Relaxed structures: SnSi5C6

One point defect at a time was put into SnSi5C6: C vacancy (site 2 of 3); Sn vacancy; H interstitial. The perfect cell has 48 atoms. Its lattice was held, and the atoms relaxed.

A neutral C vacancy (site 2 of 3) in SnSi5C6 (P-4m2), 48-atom cell, spin-polarized, relaxed in r2SCAN:
{"group": "Imm2", "cell": {"a": 6.309, "b": 6.309, "c": 26.944}, "sites": [["C", "2a", 0, 0, 0.1176], ["C", "2a", 0, 0, 0.3023], ["C", "2a", 0, 0, 0.4602], ["C", "2a", 0, 0, 0.6208], ["C", "2a", 0, 0, 0.8023], ["C", "2a", 0, 0, 0.9605], ["C", "2b", 0, 0.5, 0.3023], ["C", "2b", 0, 0.5, 0.4604], ["C", "2b", 0, 0.5, 0.619], ["C", "2b", 0, 0.5, 0.8037], ["C", "2b", 0, 0.5, 0.9602], ["C", "8e", 0.2492, 0.2494, 0.1971], ["C", "8e", 0.2497, 0.2506, 0.3808], ["C", "8e", 0.25, 0.2504, 0.0398], ["Si", "4c", 0.2425, 0, 0.5798], ["Si", "4c", 0.2488, 0.5, 0.579], ["Si", "4c", 0.2496, 0.5, 0.4206], ["Si", "4c", 0.2499, 0.5, 0.9204], ["Si", "4d", 0, 0.2413, 0.1588], ["Si", "4d", 0, 0.2487, 0.4998], ["Si", "4d", 0, 0.2497, 0.8412], ["Si", "4d", 0, 0.2503, 0.3409], ["Si", "4d", 0, 0.2508, 0], ["Si", "4d", 0, 0.2518, 0.6593], ["Sn", "4c", 0.2482, 0.5, 0.7505], ["Sn", "4c", 0.2496, 0.5, 0.2498]]}

A neutral C vacancy (site 2 of 3) in SnSi5C6 (P-4m2), 48-atom cell, spin-polarized, relaxed in PBEsol:
{"group": "Imm2", "cell": {"a": 6.308, "b": 6.308, "c": 26.907}, "sites": [["C", "2a", 0, 0, 0.1177], ["C", "2a", 0, 0, 0.3022], ["C", "2a", 0, 0, 0.4602], ["C", "2a", 0, 0, 0.6208], ["C", "2a", 0, 0, 0.8022], ["C", "2a", 0, 0, 0.9606], ["C", "2b", 0, 0.5, 0.3023], ["C", "2b", 0, 0.5, 0.4605], ["C", "2b", 0, 0.5, 0.619], ["C", "2b", 0, 0.5, 0.8035], ["C", "2b", 0, 0.5, 0.9602], ["C", "8e", 0.249, 0.2497, 0.197], ["C", "8e", 0.2496, 0.2506, 0.0399], ["C", "8e", 0.2496, 0.2506, 0.3808], ["Si", "4c", 0.243, 0, 0.5799], ["Si", "4c", 0.2488, 0.5, 0.5791], ["Si", "4c", 0.2496, 0.5, 0.4207], ["Si", "4c", 0.2499, 0.5, 0.9204], ["Si", "4d", 0, 0.2423, 0.1587], ["Si", "4d", 0, 0.2484, 0.4999], ["Si", "4d", 0, 0.2496, 0.8412], ["Si", "4d", 0, 0.2502, 0.3409], ["Si", "4d", 0, 0.2508, 0], ["Si", "4d", 0, 0.2519, 0.6593], ["Sn", "4c", 0.2484, 0.5, 0.7504], ["Sn", "4c", 0.2496, 0.5, 0.2499]]}

A neutral Sn vacancy in SnSi5C6 (P-4m2), 48-atom cell, spin-polarized, relaxed in r2SCAN:
{"group": "I-4m2", "cell": {"a": 6.309, "c": 26.944}, "sites": [["C", "8i", 0, 0.2382, 0.3052], ["C", "8i", 0, 0.2495, 0.1189], ["C", "8i", 0, 0.2496, 0.9606], ["C", "8i", 0, 0.2501, 0.4603], ["C", "8i", 0, 0.2515, 0.6183], ["C", "8i", 0, 0.2518, 0.803], ["Si", "4e", 0, 0, 0.0791], ["Si", "4e", 0, 0, 0.4206], ["Si", "4f", 0, 0.5, 0.0794], ["Si", "4f", 0, 0.5, 0.5787], ["Si", "8g", 0.2499, 0.2499, 0.5], ["Si", "16j", 0.2487, 0.2495, 0.8412], ["Sn", "2d", 0, 0.5, 0.75], ["Sn", "4e", 0, 0, 0.2481]]}

A neutral Sn vacancy in SnSi5C6 (P-4m2), 48-atom cell, spin-polarized, relaxed in PBEsol:
{"group": "I-4m2", "cell": {"a": 6.308, "c": 26.907}, "sites": [["C", "8i", 0, 0.2397, 0.305], ["C", "8i", 0, 0.2494, 0.1188], ["C", "8i", 0, 0.2496, 0.9606], ["C", "8i", 0, 0.25, 0.4603], ["C", "8i", 0, 0.2514, 0.6184], ["C", "8i", 0, 0.2516, 0.8029], ["Si", "4e", 0, 0, 0.0791], ["Si", "4e", 0, 0, 0.4205], ["Si", "4f", 0, 0.5, 0.0795], ["Si", "4f", 0, 0.5, 0.5788], ["Si", "8g", 0.2498, 0.2498, 0.5], ["Si", "16j", 0.2488, 0.2493, 0.8411], ["Sn", "2d", 0, 0.5, 0.75], ["Sn", "4e", 0, 0, 0.2483]]}

A neutral H interstitial in SnSi5C6 (P-4m2), 48-atom cell, relaxed in r2SCAN:
49
Lattice="0 6.3088 0 -6.3088 0 0 3.1544 3.1544 13.4719" pbc="T T T"
Si -3.155 0.031 0.008
Si 0.001 0.031 0.008
C -3.152 1.606 1.062
C -0.003 1.606 1.062
C -3.153 4.755 1.066
C -0.001 4.755 1.066
Si -4.732 1.592 2.109
Si -1.577 1.6 2.127
Si -4.732 4.745 2.121
Si -1.577 4.75 2.131
C -4.732 3.152 3.181
C -1.577 3.171 3.207
C -4.732 6.328 3.176
C -1.577 6.328 3.204
Si -3.17 3.144 4.256
Si 0.015 3.144 4.256
Si -3.171 6.329 4.25
Si 0.017 6.329 4.25
C -3.166 1.574 5.309
C 0.012 1.574 5.309
C -3.225 4.741 5.26
C 0.07 4.741 5.26
Sn -1.577 4.55 6.475
Sn -4.732 1.626 6.728
Sn -1.577 7.761 6.695
Sn 1.577 4.794 6.75
C -1.577 3.129 8.109
C 1.577 3.202 8.144
C 1.577 6.372 8.173
C -1.577 6.321 8.329
H -1.577 5.233 8.369
Si -3.163 3.195 9.183
Si 0.009 3.195 9.183
Si -3.21 6.385 9.279
Si 0.056 6.385 9.279
C -3.161 4.768 10.269
C 0.007 4.768 10.269
C -3.166 7.96 10.291
C 0.012 7.96 10.291
Si -1.577 4.769 11.34
Si 1.577 4.758 11.349
Si -1.577 7.937 11.347
Si 1.577 7.948 11.365
C -1.577 3.195 12.412
C 1.577 3.196 12.427
C -1.577 6.348 12.4
C 1.577 6.346 12.4
Si 0.002 6.339 13.469
Si 3.152 6.339 13.469

A neutral H interstitial in SnSi5C6 (P-4m2), 48-atom cell, relaxed in PBEsol:
49
Lattice="0 6.3082 0 -6.3082 0 0 3.1541 3.1541 13.4533" pbc="T T T"
Si -3.156 0.032 0.008
Si 0.001 0.032 0.008
C -3.151 1.608 1.06
C -0.003 1.608 1.06
C -3.153 4.756 1.064
C -0.001 4.756 1.064
Si -4.731 1.594 2.106
Si -1.577 1.602 2.124
Si -4.731 4.746 2.119
Si -1.577 4.751 2.127
C -4.731 3.154 3.181
C -1.577 3.174 3.203
C -4.731 6.329 3.172
C -1.577 6.33 3.199
Si -3.17 6.331 4.244
Si 0.016 6.331 4.244
Si -3.167 3.148 4.252
Si 0.013 3.148 4.252
C -3.163 1.576 5.305
C 0.009 1.576 5.305
C -3.222 4.746 5.256
C 0.068 4.746 5.256
Sn -1.577 4.564 6.479
Sn -4.731 1.629 6.717
Sn 1.577 4.794 6.739
Sn -1.577 7.767 6.687
C -1.577 3.126 8.096
C 1.577 3.203 8.13
C 1.577 6.373 8.154
C -1.577 6.297 8.297
H -1.577 5.194 8.413
Si -3.163 3.194 9.17
Si 0.009 3.194 9.17
Si -3.212 6.383 9.26
Si 0.058 6.383 9.26
C -3.16 4.767 10.251
C 0.006 4.767 10.251
C -3.164 7.958 10.272
C 0.01 7.958 10.272
Si -1.577 4.768 11.323
Si 1.577 4.757 11.33
Si -1.577 7.936 11.329
Si 1.577 7.944 11.345
C -1.577 3.195 12.393
C 1.577 3.195 12.407
C -1.577 6.347 12.381
C 1.577 6.345 12.38
Si 0.002 6.339 13.45
Si 3.152 6.339 13.45
